CsLuO2 (P63/mmc)

CsLuO2 was derived from RbLuO2 (P63/mmc) by replacing Rb by Cs.

Structure relaxed by r2SCAN in the program VASP. Also run on that structure: the hybrid HSE06 (VASP). Relaxed separately: PBEsol (VASP).

Computing times, on virtual CPUs of a shared Intel Xeon server
Method | k-points | One run
r2SCAN (VASP) | 9×9×2 | 4.6 min on 1 CPU
PBEsol (VASP) | 9×9×2 | 99 s on 1 CPU
mBJ (VASP) | 9×9×2 | 5.8 min on 1 CPU
TASK (VASP) | 9×9×2 | 30 min on 1 CPU
PBEsol0 (VASP) | 5×5×1 | 7.4 min on 4 CPUs
HSE06 (VASP) | 5×5×1 | 8.2 min on 4 CPUs
HSE06+BSE (VASP) | 8×8×2 | 18 min on 16 CPUs
One run is the wall time to compute the 8-atom cell from scratch, at fixed geometry with those k-points, plus any analysis of its bands, orbitals and charges, which differs between methods. The time of a method with +BSE in its name includes its semilocal bands and screening, but not the run whose gap it borrows.

For the thermal conductivity, force constants were fitted to randomly displaced supercells, with k-meshes of their own, for the phonons' Boltzmann equation with three-phonon, four-phonon and isotope scattering. The crystal is perfect, ordered and at its 0 K volume, and conduction and scattering by electrons are left out. With r2SCAN or PBEsol, half of about 90 measured crystals came within a fifth and nine in ten within a factor of 2, not counting the softest and most anharmonic, for which no value is given. Where no program gave Born charges under r2SCAN, PBEsol's were used, which in eleven tests changed a value by up to 4%.

The crystal is hexagonal (P63/mmc). Its primitive cell in extended XYZ format, in Å:
8
Lattice="3.4723 0 0 -1.7361 3.0071 0 0 0 13.6227" pbc="T T T"
O 0 2.005 7.919
O 1.736 1.002 5.704
O 1.736 1.002 1.107
O 0 2.005 12.515
Cs 0 2.005 3.406
Cs 1.736 1.002 10.217
Lu 0 0 0
Lu 0 0 6.811

Band gap (eV): r2SCAN gives 2.98, HSE06 gives 4.01, PBEsol gives 2.43
Formation energy (eV/atom): r2SCAN gives −2.896, PBEsol gives −2.716
Volume per atom (Å³): r2SCAN gives 17.78, PBEsol gives 17.28
Mean lattice thermal conductivity at 300 K (W/(m K)): r2SCAN gives 8.38, PBEsol gives 7.30

In r2SCAN the gap is indirect; the valence edge is mainly O p and Lu f; the conduction edge is mainly Cs d and Lu d. Excitons were added by the Bethe-Salpeter equation (HSE06+BSE, in VASP), on r2SCAN bands moved rigidly to the gap of HSE06. The equation's k-mesh and limited bands can put its refractive index 5% off, or 10% near the absorption edge. HSE06's gap is often 1 to 3 eV too narrow in a wide-gap crystal, and about 1 eV in a thin film, which puts the excitons too low by as much, and an index up to 15% too high. In HSE06+BSE, the mean refractive index at 589 nm is 2.04.

At 0 K, r2SCAN finds no imaginary vibration at the zone centre.